Relaxed structures: RuCo4Al5

The outermost plane of Al on both faces of a (101) film of RuCo4Al5 was replaced by Ti, Cu or Ge. The film has 40 atoms in its cell. They relaxed, at the in-plane lattice that an earlier step gave it.

A (101) film of RuCo4Al5, about 11 Å thick ({510} on the underlying cubic axes), spin-polarized, relaxed in PBEsol:
40
Lattice="14.5543 0 0 0 2.8606 0 0 0 23.6726" pbc="T T F"
Co 8.676 0 6.626
Al 1.07 1.43 6.564
Co 11.093 0 7.098
Al 3.999 1.43 7.196
Ru 13.84 0 7.471
Al 6.88 1.43 7.571
Co 2.341 0 8.091
Al 9.512 1.43 8.327
Co 5.147 0 8.698
Al 12.175 1.43 8.754
Al 0.58 1.43 9.22
Co 7.816 0 9.386
Al 3.408 1.43 9.842
Co 10.538 0 9.983
Ru 13.424 0 10.392
Al 6.169 1.43 10.442
Co 1.746 0 10.901
Al 8.909 1.43 11.079
Co 4.508 0 11.515
Al 11.683 1.43 11.597
Al 0.057 1.43 12.076
Co 7.232 0 12.158
Al 2.831 1.43 12.594
Co 9.994 0 12.772
Al 5.571 1.43 13.231
Ru 12.87 0 13.28
Co 1.202 0 13.69
Al 8.332 1.43 13.83
Co 3.924 0 14.286
Al 11.16 1.43 14.452
Al 14.119 1.43 14.919
Co 6.593 0 14.975
Al 2.228 1.43 15.346
Co 9.399 0 15.582
Al 4.86 1.43 16.102
Ru 12.454 0 16.202
Al 7.741 1.43 16.477
Co 0.647 0 16.575
Co 3.064 0 17.047
Al 10.67 1.43 17.108

A (101) film of RuCo4Al5, about 11 Å thick ({510} on the underlying cubic axes), with Ti for the outermost Al, spin-polarized, relaxed in PBEsol:
40
Lattice="14.5543 0 0 0 2.8606 0 0 0 23.5373" pbc="T T F"
Ti 0.974 1.43 6.412
Co 8.648 0 6.552
Co 11.095 0 7.02
Al 3.951 1.43 7.099
Ru 13.985 0 7.353
Al 6.85 1.43 7.497
Co 2.283 0 8.026
Al 9.512 1.43 8.237
Co 5.119 0 8.625
Al 12.183 1.43 8.657
Al 0.618 1.43 9.207
Co 7.81 0 9.301
Al 3.409 1.43 9.784
Co 10.549 0 9.894
Ru 13.427 0 10.309
Al 6.161 1.43 10.364
Co 1.756 0 10.873
Al 8.905 1.43 10.983
Co 4.509 0 11.461
Al 11.689 1.43 11.516
Al 0.051 1.43 12.022
Co 7.231 0 12.076
Al 2.835 1.43 12.555
Co 9.984 0 12.664
Ru 12.867 0 13.228
Al 5.58 1.43 13.173
Co 1.192 0 13.643
Al 8.331 1.43 13.753
Co 3.93 0 14.236
Al 11.123 1.43 14.33
Co 6.621 0 14.912
Al 14.112 1.43 14.88
Al 2.228 1.43 15.3
Co 9.457 0 15.512
Al 4.89 1.43 16.04
Ru 12.309 0 16.184
Al 7.789 1.43 16.438
Co 0.645 0 16.518
Co 3.092 0 16.985
Ti 10.766 1.43 17.126

A (101) film of RuCo4Al5, about 11 Å thick ({510} on the underlying cubic axes), with Cu for the outermost Al, spin-polarized, relaxed in PBEsol:
40
Lattice="14.5543 0 0 0 2.8606 0 0 0 23.5373" pbc="T T F"
Co 8.68 0 6.555
Cu 1.18 1.43 6.574
Co 11.147 0 7.033
Al 3.875 1.43 7.129
Ru 13.74 0 7.367
Al 6.863 1.43 7.503
Co 2.342 0 8.166
Al 9.516 1.43 8.247
Co 5.141 0 8.603
Al 12.162 1.43 8.72
Al 0.55 1.43 9.094
Co 7.824 0 9.312
Al 3.419 1.43 9.801
Co 10.531 0 9.915
Ru 13.419 0 10.325
Al 6.166 1.43 10.352
Co 1.737 0 10.845
Al 8.908 1.43 11.012
Co 4.521 0 11.46
Al 11.681 1.43 11.535
Al 0.059 1.43 12.002
Co 7.219 0 12.077
Al 2.833 1.43 12.526
Co 10.003 0 12.692
Ru 12.875 0 13.212
Al 5.575 1.43 13.185
Co 1.209 0 13.623
Al 8.321 1.43 13.736
Co 3.916 0 14.225
Al 11.19 1.43 14.443
Al 14.132 1.43 14.817
Co 6.599 0 14.934
Al 2.224 1.43 15.291
Co 9.398 0 15.371
Al 4.877 1.43 16.034
Ru 12.555 0 16.17
Al 7.865 1.43 16.408
Co 0.593 0 16.504
Co 3.06 0 16.983
Cu 10.56 1.43 16.963

A (101) film of RuCo4Al5, about 11 Å thick ({510} on the underlying cubic axes), with Cu for the outermost Al, spin-polarized, relaxed in r2SCAN (doubtful):
40
Lattice="14.5543 0 0 0 2.8606 0 0 0 23.5373" pbc="T T F"
Co 8.628 0 6.447
Cu 1.307 1.43 6.498
Co 11.178 0 6.91
Al 3.908 1.43 7.132
Ru 13.882 0 7.331
Al 6.834 1.43 7.502
Co 2.33 0 8.155
Al 9.507 1.43 8.209
Co 5.122 0 8.623
Al 12.207 1.43 8.685
Al 0.569 1.43 9.14
Co 7.826 0 9.298
Al 3.412 1.43 9.806
Co 10.544 0 9.872
Ru 13.425 0 10.324
Al 6.166 1.43 10.359
Co 1.74 0 10.869
Al 8.913 1.43 10.986
Co 4.512 0 11.463
Al 11.684 1.43 11.516
Al 0.056 1.43 12.021
Co 7.228 0 12.075
Al 2.827 1.43 12.551
Co 10 0 12.668
Ru 12.87 0 13.213
Al 5.574 1.43 13.178
Co 1.196 0 13.665
Al 8.328 1.43 13.731
Co 3.914 0 14.24
Al 11.172 1.43 14.398
Co 6.618 0 14.914
Al 14.088 1.43 14.852
Al 2.233 1.43 15.328
Co 9.41 0 15.383
Al 4.906 1.43 16.035
Ru 12.412 0 16.207
Al 7.832 1.43 16.406
Co 0.563 0 16.627
Cu 10.433 1.43 17.04
Co 3.113 0 17.09

A (101) film of RuCo4Al5, about 11 Å thick ({510} on the underlying cubic axes), with Ge for the outermost Al, spin-polarized, relaxed in PBEsol:
40
Lattice="14.5543 0 0 0 2.8606 0 0 0 23.5373" pbc="T T F"
Ge 1.099 1.43 6.418
Co 8.667 0 6.556
Co 11.066 0 7.019
Al 3.979 1.43 7.138
Ru 13.913 0 7.425
Al 6.873 1.43 7.503
Co 2.323 0 8.047
Al 9.511 1.43 8.256
Co 5.135 0 8.628
Al 12.192 1.43 8.654
Al 0.589 1.43 9.171
Co 7.811 0 9.312
Al 3.406 1.43 9.787
Co 10.549 0 9.901
Ru 13.423 0 10.323
Al 6.166 1.43 10.373
Co 1.746 0 10.851
Al 8.912 1.43 10.996
Co 4.506 0 11.452
Al 11.687 1.43 11.521
Al 0.053 1.43 12.017
Co 7.234 0 12.085
Al 2.828 1.43 12.541
Co 9.994 0 12.686
Ru 12.871 0 13.214
Al 5.574 1.43 13.164
Co 1.191 0 13.636
Al 8.334 1.43 13.75
Co 3.929 0 14.225
Al 11.151 1.43 14.366
Co 6.605 0 14.909
Al 14.103 1.43 14.883
Al 2.229 1.43 15.282
Co 9.417 0 15.49
Al 4.867 1.43 16.035
Ru 12.381 0 16.112
Al 7.761 1.43 16.399
Co 0.674 0 16.518
Co 3.073 0 16.981
Ge 10.641 1.43 17.119

A (101) film of RuCo4Al5, about 11 Å thick ({510} on the underlying cubic axes), with Ge for the outermost Al, spin-polarized, relaxed in r2SCAN (doubtful):
40
Lattice="14.5543 0 0 0 2.8606 0 0 0 23.5373" pbc="T T F"
Ge 1.108 1.43 6.398
Co 8.65 0 6.491
Co 11.111 0 6.877
Al 3.972 1.43 7.135
Ru 13.879 0 7.373
Al 6.864 1.43 7.559
Co 2.287 0 8.024
Al 9.513 1.43 8.253
Co 5.128 0 8.624
Al 12.196 1.43 8.669
Al 0.582 1.43 9.161
Co 7.834 0 9.323
Al 3.397 1.43 9.766
Co 10.559 0 9.887
Ru 13.427 0 10.314
Al 6.172 1.43 10.364
Co 1.741 0 10.855
Al 8.92 1.43 10.999
Co 4.503 0 11.442
Al 11.696 1.43 11.52
Al 0.044 1.43 12.017
Co 7.237 0 12.095
Al 2.821 1.43 12.539
Co 9.999 0 12.682
Ru 12.868 0 13.223
Al 5.569 1.43 13.173
Co 1.181 0 13.651
Al 8.343 1.43 13.771
Co 3.906 0 14.214
Al 11.158 1.43 14.376
Co 6.612 0 14.914
Al 14.098 1.43 14.868
Al 2.227 1.43 15.285
Co 9.453 0 15.513
Al 4.876 1.43 15.978
Ru 12.415 0 16.165
Al 7.768 1.43 16.403
Co 0.629 0 16.66
Co 3.09 0 17.046
Ge 10.632 1.43 17.139
